Computed properties of In8N3As4Sb (P3m1)

In8N3As4Sb was modelled from Ga8N3As4Sb (P3m1; itself made from GaAs by substitution) by replacing Ga by In.

We optimised the atoms and lattice with plane-wave r2SCAN in VASP, keeping the symmetry. For comparison we relaxed it with PBEsol (VASP) and the machine-learned potential MACE-MPA-0.

Computing times, on virtual CPUs of a shared Intel Xeon server
Method | k-points | One run
r2SCAN (VASP) | 8×8×1 | 5.9 min on 8 CPUs
PBEsol (VASP) | 8×8×1 | 3.7 min on 4 CPUs
rSCAN (VASP) | 8×8×1 | 24 min on 4 CPUs
TM (VASP) | 8×8×1 | 65 min on 2 CPUs
HSE06 (VASP) | 8×8×1 | 43 min on 16 CPUs
HSEsol (VASP) | 4×4×1 | 13 min on 16 CPUs
MACE-MPA-0 | n/a | 1 s on 1 CPU
One run is the wall time to compute the 16-atom cell from scratch, at fixed geometry with those k-points, plus any analysis of its bands, orbitals and charges, which differs between methods. HSE06 (VASP) takes its exact exchange from every second k-point along each axis.

The crystal is trigonal (P3m1). Its primitive cell in extended XYZ format, in Å:
16
Lattice="4.0476 0 0 -2.0238 3.5053 0 0 0 27.0482" pbc="T T T"
N 2.024 1.168 2.239
N 2.024 1.168 16.493
N 2.024 1.168 22.896
In 2.024 1.168 6.412
In 0 0 2.727
In 2.024 1.168 14.357
In 0 0 10.098
In 2.024 1.168 20.729
In 0 0 17.044
In 2.024 1.168 0.061
In 0 0 23.414
As 0 0 5.39
As 2.024 1.168 9.063
As 0 0 19.67
As 0 0 26.059
Sb 0 0 12.92

At 0 K, MACE-MPA-0 finds no imaginary vibration in a supercell of 64 atoms.

Method | Formation energy (eV/atom) | Volume per atom (Å³) | Bulk modulus (GPa)
r2SCAN | −0.009 | 23.99 | n/a
PBEsol | 0.124 | 23.69 | n/a
MACE-MPA-0 | 0.081 | 24.52 | 61

It has no band gap in r2SCAN.